Computed properties of AgMnS2 (R3m)

AgMnS2 was built from AgMnSe2 (R3m) by replacing Se by S.

The geometry is from PBEsol (VASP, 500 eV cutoff) under symmetry constraints. Single-point runs followed with r2SCAN+SOC (VASP).

Computing times, on virtual CPUs of a shared AMD EPYC server
Method | k-points | One run
PBEsol (VASP) | 11×11×11 | not given
r2SCAN+SOC (VASP) | 11×11×11 | not given
OFR2 (VASP) | 11×11×11 | not given
SCAN (GPAW) | 11×11×11 | 17 min on 8 CPUs
HSE06 (VASP) | 6×6×6 | not given
RPA@PBEsol (VASP) | n/a | not given
PBEsol+DMFT (w2dynamics) | 12×12×12 | not given
One run is the wall time to compute the 4-atom cell from scratch, at fixed geometry with those k-points, plus any analysis of its bands, orbitals and charges, which differs between methods. The RPA's time for a cell covers about twenty starts of its program, on the primitive cell and several k-meshes, which count as one run. DMFT's k-points and times are for primitive cells, which can have fewer atoms, and one run covers its bands and all the iterations of its loop.

A machine-learned potential finds that this structure, once disturbed, distorts and gains at least 30 meV per atom. The formation energy's elemental references include antiferromagnetic fcc Mn and the S8 molecule. The anisotropy is the energy with the spins across an axis, as a mean over such directions, less that with them along it. Here that axis is the crystal's main axis of symmetry. It is the spin-orbit part alone, with no dipolar or shape energy, for a perfectly ordered crystal at 0 K, from the magnetic force theorem on a finer k-mesh than the one listed (in the first method, 22×22×22). In tests on 17 metals, PBEsol gave the measured sign for 16, but came within a factor of two for only 10. A semiconductor whose gap it closes can get the wrong sign, as MnTe did. Bulk AgMnS2 was computed with parallel spins. At its relaxed geometry under PBEsol, the lower of two antiparallel starts ends within 15 meV per magnetic atom, so the true order is left open. A review of the runs doubts the spin moment per atom and formation energy from SCAN (GPAW) and HSE06 (VASP), as the result may owe much to the strain of another method's geometry.

The crystal is trigonal (R3m). Its primitive cell in POSCAR format:
AgMnS2
1.0
1.642 2.8441 0
-1.642 2.8441 0
0 -1.896 6.8819
Mn S Ag
1 2 1
Direct
0.8496 0.8496 0.5489
0.5805 0.5805 0.7414
0.1216 0.1216 0.3648
0.0055 0.0055 0.0165

Property | Method and value
Formation energy (eV/atom) | PBEsol gives −0.399
Spin moment per atom (μB) | PBEsol gives 0.52, r2SCAN+SOC gives 0.82
Volume per atom (Å³) | PBEsol gives 16.07
Magnetocrystalline anisotropy (positive for an easy axis), in meV/atom | PBEsol gives −0.064

It has no band gap in PBEsol, and the states at the Fermi level are mainly Mn d. The machine-learned potential SevenNet-l3i5 disagrees on the volume per atom, giving 17.48 Å³. Dynamical mean-field theory (PBEsol+DMFT in w2dynamics; U = 6 eV and J = 0.76 eV on Mn d; a static U of 3 eV on S p) describes the paramagnet at 600 K. Such results depend on U and J, and some true Mott insulators stay metals. The paramagnet is a metal whose carriers scatter strongly off the large moments of Mn, so no mass enhancement is given. It has unscreened d moments of up to 2.4 μB.

At 0 K, the machine-learned potential SevenNet-l3i5 finds a vibration that is very soft or unstable. The RPA's numerical error is about 5 meV per atom in a crystal with a clear gap and 15 in one without (40 in a magnetic metal), or at times three times that, so it doesn't resolve smaller differences. Its formation energies count from magnetic elements whose own energies can be 0.1 to 0.2 eV per atom off. In RPA@PBEsol (VASP), at the PBEsol geometry and so with some strain energy, this crystal's formation energy from the elements is −0.476 eV/atom.